Relaxed structures: PAsO4

Sheets with different numbers of (100) layers were taken from layered PAsO4, stacked as in the bulk. Each sheet stands free in vacuum, and its atoms and in-plane lattice relaxed.

PAsO4 (Pnma), relaxed in PBE+D3(BJ) (VASP):
{"group": "Pnma", "cell": {"a": 8.343, "b": 5.068, "c": 7.25}, "sites": [["As", "4c", 0.2456, 0.25, 0.8044], ["O", "4c", 0.0794, 0.75, 0.9135], ["O", "4c", 0.2341, 0.25, 0.0581], ["O", "8d", 0.0966, 0.0038, 0.3145], ["P", "4c", 0.0785, 0.25, 0.1834]]}

A sheet of PAsO4 (Pnma), 1 layer, relaxed in PBE+D3(BJ) (VASP):
12
Lattice="5.1399 0 0 0 7.1688 0 0 0 18.4941" pbc="T T F"
O 3.855 6.901 6.825
O 2.62 4.889 7.927
O 5.09 4.889 7.927
P 3.855 5.889 7.892
O 1.285 2.988 9.131
As 1.285 4.835 9.183
As 3.855 1.251 9.311
O 3.855 6.573 9.363
O 0.05 1.305 10.567
O 2.52 1.305 10.567
P 1.285 2.304 10.602
O 1.285 3.317 11.67

A sheet of PAsO4 (Pnma), 2 layers, relaxed in PBE+D3(BJ) (VASP):
24
Lattice="5.1077 0 0 0 7.2273 0 0 0 22.6648" pbc="T T F"
O 3.831 6.945 6.714
P 3.831 6.004 7.842
O 2.588 5.017 7.937
O 5.074 5.017 7.937
As 3.831 1.389 9.243
As 1.277 5.029 9.214
O 1.277 3.18 9.31
O 3.831 6.781 9.266
O 0.043 1.358 10.518
O 2.511 1.358 10.518
P 1.277 2.337 10.657
O 3.831 4.151 10.717
O 1.277 3.077 11.948
P 3.831 4.89 12.008
O 2.597 5.869 12.147
O 5.064 5.869 12.147
O 1.277 0.446 13.399
O 3.831 4.048 13.355
As 1.277 5.839 13.422
As 3.831 2.198 13.451
O 0.034 2.21 14.728
O 2.52 2.21 14.728
P 1.277 1.224 14.822
O 1.277 0.282 15.951

A sheet of PAsO4 (Pnma), 3 layers, relaxed in PBE+D3(BJ) (VASP):
36
Lattice="5.0969 0 0 0 7.2161 0 0 0 26.8355" pbc="T T F"
O 3.823 6.902 6.691
P 3.823 5.964 7.821
O 2.579 4.979 7.922
O 5.066 4.979 7.922
As 3.823 1.361 9.227
As 1.274 5.003 9.205
O 3.823 6.746 9.243
O 1.274 3.153 9.316
O 0.04 1.324 10.508
O 2.508 1.324 10.508
P 1.274 2.299 10.652
O 3.823 4.148 10.685
O 1.274 3.012 11.96
P 3.823 4.878 11.985
O 2.577 5.838 12.129
O 5.069 5.838 12.129
O 3.823 3.992 13.302
As 3.823 2.15 13.41
As 1.274 5.758 13.425
O 1.274 0.384 13.533
O 0.028 2.23 14.707
O 2.52 2.23 14.707
P 1.274 1.27 14.851
O 3.823 6.62 14.876
O 1.274 0.54 16.151
P 3.823 5.907 16.183
O 2.589 4.932 16.328
O 5.057 4.932 16.328
O 3.823 6.761 17.519
As 3.823 1.395 17.631
O 1.274 3.137 17.593
As 1.274 4.969 17.609
O 0.031 1.371 18.914
O 2.517 1.371 18.914
P 1.274 2.356 19.014
O 1.274 3.294 20.145
